Relaxed structures: ScTaB4

In ScTaB4, one Sc atom in 4 was replaced by Zr or Nb. All runs used one cell of 24 atoms, in which the atoms and the lattice relaxed.

ScTaB4 (Pmmm), relaxed in PBEsol (VASP):
{"group": "Pmmm", "cell": {"a": 3.085, "b": 3.357, "c": 5.357}, "sites": [["B", "2r", 0, 0.5, 0.3342], ["B", "2t", 0.5, 0.5, 0.1679], ["Sc", "1a", 0, 0, 0], ["Ta", "1d", 0.5, 0, 0.5]]}

Zr substituting for Sc in ScTaB4 (Pmmm), 1 in 4, relaxed in PBEsol (VASP):
{"group": "Fmmm", "cell": {"a": 6.734, "b": 10.736, "c": 12.368}, "sites": [["B", "16k", 0.25, 0.1671, 0.25], ["B", "16o", 0.2477, 0.1673, 0.5], ["B", "32p", 0.2479, 0.0843, 0.3745], ["Sc", "4b", 0, 0, 0.5], ["Sc", "8i", 0, 0, 0.2498], ["Ta", "16m", 0, 0.25, 0.375], ["Zr", "4a", 0, 0, 0]]}

Nb substituting for Sc in ScTaB4 (Pmmm), 1 in 4, relaxed in PBEsol (VASP):
{"group": "Fmmm", "cell": {"a": 6.679, "b": 10.706, "c": 12.331}, "sites": [["B", "16k", 0.25, 0.1669, 0.25], ["B", "16o", 0.2488, 0.1665, 0.5], ["B", "32p", 0.2495, 0.0837, 0.375], ["Nb", "4a", 0, 0, 0], ["Sc", "4b", 0, 0, 0.5], ["Sc", "8i", 0, 0, 0.2494], ["Ta", "16m", 0, 0.2497, 0.3758]]}
